Relaxed structures: Pd

The amount of Cu in Pd was varied, by putting it in place of one Pd atom in cells of 27, 16 and 8 atoms. In each cell the atoms and the lattice relaxed.

Cu substituting for Pd in Pd (Fm-3m), 3.7% Cu, relaxed in r2SCAN (VASP):
{"group": "Fm-3m", "cell": {"a": 11.704}, "sites": [["Cu", "4a", 0, 0, 0], ["Pd", "24e", 0, 0, 0.3333], ["Pd", "32f", 0.1666, 0.1666, 0.3334], ["Pd", "48h", 0, 0.1649, 0.1649]]}

Cu substituting for Pd in Pd (Fm-3m), 3.7% Cu, relaxed in PBEsol (VASP):
{"group": "Fm-3m", "cell": {"a": 11.591}, "sites": [["Cu", "4a", 0, 0, 0], ["Pd", "24e", 0, 0, 0.3332], ["Pd", "32f", 0.1666, 0.1666, 0.3334], ["Pd", "48h", 0, 0.1651, 0.1651]]}

Cu substituting for Pd in Pd (Fm-3m), 6.25% Cu, relaxed in r2SCAN (VASP):
{"group": "Im-3m", "cell": {"a": 7.794}, "sites": [["Cu", "2a", 0, 0, 0], ["Pd", "6b", 0, 0, 0.5], ["Pd", "24h", 0, 0.248, 0.248]]}

Cu substituting for Pd in Pd (Fm-3m), 6.25% Cu, relaxed in PBEsol (VASP):
{"group": "Im-3m", "cell": {"a": 7.718}, "sites": [["Cu", "2a", 0, 0, 0], ["Pd", "6b", 0, 0, 0.5], ["Pd", "24h", 0, 0.2483, 0.2483]]}

Cu substituting for Pd in Pd (Fm-3m), 12.5% Cu, relaxed in r2SCAN (VASP):
{"group": "Fm-3m", "cell": {"a": 7.758}, "sites": [["Cu", "4a", 0, 0, 0], ["Pd", "4b", 0, 0, 0.5], ["Pd", "24d", 0, 0.25, 0.25]]}

Cu substituting for Pd in Pd (Fm-3m), 12.5% Cu, relaxed in PBEsol (VASP):
{"group": "Fm-3m", "cell": {"a": 7.686}, "sites": [["Cu", "4a", 0, 0, 0], ["Pd", "4b", 0, 0, 0.5], ["Pd", "24d", 0, 0.25, 0.25]]}

Cu substituting for Pd in Pd (Fm-3m), 12.5% Cu, relaxed in LAK (VASP):
{"group": "Fm-3m", "cell": {"a": 7.975}, "sites": [["Cu", "4a", 0, 0, 0], ["Pd", "4b", 0, 0, 0.5], ["Pd", "24d", 0, 0.25, 0.25]]}
